Relaxed structures: PbBi2Se4

A uniaxial stress strained a sheet of PbBi2Se4 in its plane, at right angles to a shortest lattice vector. Positive strain is tensile. The atoms and the rest of the lattice relaxed, so that the only stress is the imposed one.

A sheet of PbBi2Se4, relaxed in r2SCAN (VASP):
7
Lattice="0 4.2083 0 -3.6445 -2.1041 0 0 0 23.6267" pbc="T T F"
Se 0 0 6.512
Bi -1.215 2.104 8.023
Se -2.43 0 9.955
Pb 0 0 11.813
Se -1.215 2.104 13.672
Bi -2.43 0 15.604
Se 0 0 17.115

A sheet of PbBi2Se4, relaxed in SCAN (VASP):
7
Lattice="0 4.195 0 -3.633 -2.0975 0 0 0 23.6267" pbc="T T F"
Se 0 0 6.512
Bi -1.211 2.098 8.035
Se -2.422 0 9.966
Pb 0 0 11.813
Se -1.211 2.098 13.661
Bi -2.422 0 15.592
Se 0 0 17.114

A sheet of PbBi2Se4, relaxed in WC (SIESTA):
7
Lattice="0 4.1905 0 -3.6291 -2.0953 0 0 0 23.6267" pbc="T T F"
Se 0 0 6.491
Bi -1.21 2.095 8.042
Se -2.419 0 9.963
Pb 0 0 11.813
Se -1.21 2.095 13.663
Bi -2.419 0 15.584
Se 0 0 17.136

A sheet of PbBi2Se4, +1% uniaxial strain in its plane, at right angles to a shortest lattice vector, relaxed in r2SCAN (VASP):
7
Lattice="0 4.1977 0 -3.6805 -2.0989 0 0 0 23.6267" pbc="T T F"
Se -3.649 2.099 6.533
Bi -1.202 2.099 8.035
Se -2.443 0 9.962
Pb 0 0 11.813
Se -1.237 2.099 13.665
Bi -2.479 0 15.591
Se -0.031 0 17.094

A sheet of PbBi2Se4, +1% uniaxial strain in its plane, at right angles to a shortest lattice vector, relaxed in PBEsol (GPAW):
7
Lattice="0 4.1482 0 -3.637 -2.0741 0 0 0 23.6267" pbc="T T F"
Se -3.605 2.074 6.562
Bi -1.187 2.074 8.081
Se -2.414 0 9.982
Pb 0 0 11.813
Se -1.223 2.074 13.645
Bi -2.45 0 15.546
Se -0.032 0 17.065

A sheet of PbBi2Se4, +1% uniaxial strain in its plane, at right angles to a shortest lattice vector, relaxed in SCAN (VASP):
7
Lattice="0 4.1855 0 -3.6682 -2.0927 0 0 0 23.6267" pbc="T T F"
Se -3.646 2.093 6.532
Bi -1.206 2.093 8.046
Se -2.438 0 9.972
Pb 0 0 11.813
Se -1.23 2.093 13.655
Bi -2.462 0 15.58
Se -0.023 0 17.094

A sheet of PbBi2Se4, +1% uniaxial strain in its plane, at right angles to a shortest lattice vector, relaxed in WC (SIESTA):
7
Lattice="0 4.1787 0 -3.6637 -2.0893 0 0 0 23.6267" pbc="T T F"
Se -3.63 2.089 6.51
Bi -1.196 2.089 8.054
Se -2.431 0 9.97
Pb 0 0 11.813
Se -1.233 2.089 13.657
Bi -2.468 0 15.573
Se -0.033 0 17.117

A sheet of PbBi2Se4, +2% uniaxial strain in its plane, at right angles to a shortest lattice vector, relaxed in r2SCAN (VASP):
7
Lattice="0 4.1871 0 -3.7169 -2.0935 0 0 0 23.6267" pbc="T T F"
Se -3.655 2.094 6.552
Bi -1.188 2.094 8.047
Se -2.457 0 9.968
Pb 0 0 11.813
Se -1.26 2.094 13.659
Bi -2.529 0 15.58
Se -0.062 0 17.074

A sheet of PbBi2Se4, +2% uniaxial strain in its plane, at right angles to a shortest lattice vector, relaxed in PBEsol (GPAW):
7
Lattice="0 4.138 0 -3.673 -2.069 0 0 0 23.6267" pbc="T T F"
Se -3.61 2.069 6.583
Bi -1.175 2.069 8.094
Se -2.427 0 9.989
Pb 0 0 11.813
Se -1.246 2.069 13.638
Bi -2.498 0 15.533
Se -0.063 0 17.044

A sheet of PbBi2Se4, +2% uniaxial strain in its plane, at right angles to a shortest lattice vector, relaxed in SCAN (VASP):
7
Lattice="0 4.1757 0 -3.7045 -2.0879 0 0 0 23.6267" pbc="T T F"
Se -3.645 2.088 6.557
Bi -1.186 2.088 8.061
Se -2.449 0 9.981
Pb 0 0 11.813
Se -1.256 2.088 13.646
Bi -2.519 0 15.565
Se -0.06 0 17.07

A sheet of PbBi2Se4, +2% uniaxial strain in its plane, at right angles to a shortest lattice vector, relaxed in WC (SIESTA):
7
Lattice="0 4.1687 0 -3.6999 -2.0844 0 0 0 23.6267" pbc="T T F"
Se -3.636 2.084 6.53
Bi -1.184 2.084 8.066
Se -2.445 0 9.977
Pb 0 0 11.813
Se -1.255 2.084 13.65
Bi -2.516 0 15.56
Se -0.064 0 17.097

A sheet of PbBi2Se4, +3% uniaxial strain in its plane, at right angles to a shortest lattice vector, relaxed in r2SCAN (VASP):
7
Lattice="0 4.1775 0 -3.7534 -2.0888 0 0 0 23.6267" pbc="T T F"
Se -3.661 2.089 6.574
Bi -1.172 2.089 8.06
Se -2.472 0 9.975
Pb 0 0 11.813
Se -1.282 2.089 13.652
Bi -2.581 0 15.567
Se -0.092 0 17.053

A sheet of PbBi2Se4, +3% uniaxial strain in its plane, at right angles to a shortest lattice vector, relaxed in PBEsol (GPAW):
7
Lattice="0 4.1285 0 -3.709 -2.0642 0 0 0 23.6267" pbc="T T F"
Se -3.616 2.064 6.605
Bi -1.163 2.064 8.107
Se -2.441 0 9.996
Pb 0 0 11.813
Se -1.268 2.064 13.63
Bi -2.546 0 15.519
Se -0.093 0 17.022

A sheet of PbBi2Se4, +3% uniaxial strain in its plane, at right angles to a shortest lattice vector, relaxed in SCAN (VASP):
7
Lattice="0 4.1634 0 -3.7408 -2.0817 0 0 0 23.6267" pbc="T T F"
Se -3.642 2.082 6.574
Bi -1.163 2.082 8.072
Se -2.461 0 9.987
Pb 0 0 11.813
Se -1.28 2.082 13.64
Bi -2.578 0 15.555
Se -0.099 0 17.053

A sheet of PbBi2Se4, +3% uniaxial strain in its plane, at right angles to a shortest lattice vector, relaxed in WC (SIESTA):
7
Lattice="0 4.1591 0 -3.7362 -2.0795 0 0 0 23.6267" pbc="T T F"
Se -3.642 2.08 6.552
Bi -1.172 2.08 8.08
Se -2.458 0 9.984
Pb 0 0 11.813
Se -1.278 2.08 13.642
Bi -2.564 0 15.547
Se -0.095 0 17.075

A sheet of PbBi2Se4, +3% uniaxial strain in its plane, at right angles to a shortest lattice vector, other dimensions held, relaxed in r2SCAN (VASP):
7
Lattice="0 4.2078 0 -3.7534 -2.1039 0 0 0 23.6267" pbc="T T F"
Se -3.681 2.104 6.594
Bi -1.19 2.104 8.071
Se -2.478 0 9.982
Pb 0 0 11.813
Se -1.275 2.104 13.645
Bi -2.563 0 15.555
Se -0.073 0 17.033

A sheet of PbBi2Se4, +3% uniaxial strain in its plane, at right angles to a shortest lattice vector, other dimensions held, relaxed in PBEsol (GPAW):
7
Lattice="0 4.158 0 -3.709 -2.079 0 0 0 23.6267" pbc="T T F"
Se -3.635 2.079 6.625
Bi -1.178 2.079 8.12
Se -2.448 0 10.003
Pb 0 0 11.813
Se -1.261 2.079 13.624
Bi -2.531 0 15.507
Se -0.074 0 17.002

A sheet of PbBi2Se4, +3% uniaxial strain in its plane, at right angles to a shortest lattice vector, other dimensions held, relaxed in SCAN (VASP):
7
Lattice="0 4.1937 0 -3.7408 -2.0968 0 0 0 23.6267" pbc="T T F"
Se -3.666 2.097 6.599
Bi -1.184 2.097 8.088
Se -2.469 0 9.997
Pb 0 0 11.813
Se -1.272 2.097 13.63
Bi -2.557 0 15.538
Se -0.075 0 17.028

A sheet of PbBi2Se4, +3% uniaxial strain in its plane, at right angles to a shortest lattice vector, other dimensions held, relaxed in WC (SIESTA):
7
Lattice="0 4.1886 0 -3.7362 -2.0943 0 0 0 23.6267" pbc="T T F"
Se -3.661 2.094 6.573
Bi -1.188 2.094 8.092
Se -2.465 0 9.991
Pb 0 0 11.813
Se -1.271 2.094 13.636
Bi -2.549 0 15.534
Se -0.075 0 17.054
